Relaxed structures: BaCuBiSe3

In BaCuBiSe3, every Bi atom was replaced by Sc, Y or Sb. Each began in the structure of BaCuBiSe3, and the atoms and the lattice relaxed within its symmetry.

BaCuBiSe3 (P21/m), relaxed in r2SCAN:
{"group": "P2_1/m", "cell": {"a": 9.018, "b": 4.211, "c": 9.222, "beta": 104.17}, "sites": [["Ba", "2e", 0.1826, 0.75, 0.244], ["Bi", "2e", 0.3326, 0.25, 0.8411], ["Cu", "2e", 0.0718, 0.75, 0.5783], ["Se", "2e", 0.1107, 0.75, 0.8628], ["Se", "2e", 0.207, 0.25, 0.5202], ["Se", "2e", 0.4415, 0.25, 0.172]]}

BaCuYSe3 (P21/m), relaxed in r2SCAN:
{"group": "P2_1/m", "cell": {"a": 8.831, "b": 4.153, "c": 9.227, "beta": 105.51}, "sites": [["Ba", "2e", 0.1931, 0.75, 0.2444], ["Cu", "2e", 0.0795, 0.75, 0.5877], ["Se", "2e", 0.1101, 0.75, 0.8629], ["Se", "2e", 0.2112, 0.25, 0.523], ["Se", "2e", 0.4488, 0.25, 0.1638], ["Y", "2e", 0.3256, 0.25, 0.8382]]}

BaCuSbSe3 (P21/m), relaxed in PBEsol:
{"group": "P2_1/m", "cell": {"a": 8.795, "b": 4.112, "c": 9.034, "beta": 104.52}, "sites": [["Ba", "2e", 0.1831, 0.75, 0.247], ["Cu", "2e", 0.0729, 0.75, 0.5819], ["Sb", "2e", 0.3332, 0.25, 0.8461], ["Se", "2e", 0.113, 0.75, 0.8666], ["Se", "2e", 0.2122, 0.25, 0.5248], ["Se", "2e", 0.4454, 0.25, 0.1724]]}

BaCuSbSe3 (P21/m), relaxed in r2SCAN:
{"group": "P2_1/m", "cell": {"a": 8.906, "b": 4.168, "c": 9.178, "beta": 104.96}, "sites": [["Ba", "2e", 0.1865, 0.75, 0.2467], ["Cu", "2e", 0.0717, 0.75, 0.5795], ["Sb", "2e", 0.3324, 0.25, 0.8446], ["Se", "2e", 0.114, 0.75, 0.8645], ["Se", "2e", 0.2118, 0.25, 0.5258], ["Se", "2e", 0.447, 0.25, 0.17]]}

BaCuYSe3 (P21/m), held on the lattice of BaCuBiSe3, relaxed in PBEsol:
{"group": "P2_1/m", "cell": {"a": 8.912, "b": 4.155, "c": 9.073, "beta": 103.63}, "sites": [["Ba", "2e", 0.1837, 0.75, 0.239], ["Cu", "2e", 0.0794, 0.75, 0.5877], ["Se", "2e", 0.1153, 0.75, 0.864], ["Se", "2e", 0.2055, 0.25, 0.5186], ["Se", "2e", 0.4463, 0.25, 0.164], ["Y", "2e", 0.3294, 0.25, 0.8358]]}

BaCuYSe3 (P21/m), held on the lattice of BaCuBiSe3, relaxed in r2SCAN:
{"group": "P2_1/m", "cell": {"a": 9.018, "b": 4.211, "c": 9.222, "beta": 104.16}, "sites": [["Ba", "2e", 0.1861, 0.75, 0.2403], ["Cu", "2e", 0.078, 0.75, 0.5863], ["Se", "2e", 0.1162, 0.75, 0.8623], ["Se", "2e", 0.2056, 0.25, 0.5207], ["Se", "2e", 0.4473, 0.25, 0.1626], ["Y", "2e", 0.3291, 0.25, 0.8359]]}
